Computed properties of LiAg5Sn2 (Pm)

The starting structure is that of Ag3Sn (Pmmn), with 1/6 of the Ag replaced by Li in one ordered arrangement.

Method
Quantum ESPRESSO relaxed the cell in PBEsol, with GBRV 1.5 ultrasoft PBEsol pseudopotentials, cutoffs of 60 Ry for the orbitals and 480 Ry for the density, and Gaussian smearing of 0.1 eV. A copy was also relaxed with the machine-learned potential PET-MAD-S 1.6.

Computing times, on virtual CPUs of a shared server
Method | k-points | One run
PBEsol (Quantum ESPRESSO) | 7×7×6 | 3.2 min on 16 CPUs
LAK (VASP) | 7×7×6 | not given
PET-MAD-S 1.6 | n/a | under 1 s on 1 CPU
One run is the wall time to compute the 8-atom cell from scratch, at fixed geometry with those k-points, plus any analysis of its bands, orbitals and charges, which differs between methods.

The density of states is a broadened average over interpolated bands, and can be 20% or more from the value at the Fermi level itself.

Properties
Method | Formation energy (eV/atom) | Volume per atom (Å³) | Bulk modulus (GPa) | Density of states at E_F (states/eV per atom)
PBEsol | −0.148 | 17.67 | n/a | 0.26
PET-MAD-S 1.6 | −0.072 | 18.54 | 68 | n/a

It has no band gap in PBEsol.

Stability
At 0 K, PET-MAD-S 1.6 finds no imaginary vibration in a supercell of 64 atoms.

Structure
The crystal is monoclinic, Pm (No. 6), with a = 5.106 Å, b = 4.717 Å, c = 5.870 Å, β = 90.5°. Its sites are Li 1b (0.841, 1/2, 0.751); Ag 1b (0.330, 1/2, 0.998), 1a (0.675, 0, 0.503), 1a (0.157, 0, 0.750), 1a (0.163, 0, 0.251), 1b (0.834, 1/2, 0.249); Sn 1a (0.668, 0, 0.997), 1b (0.333, 1/2, 0.502).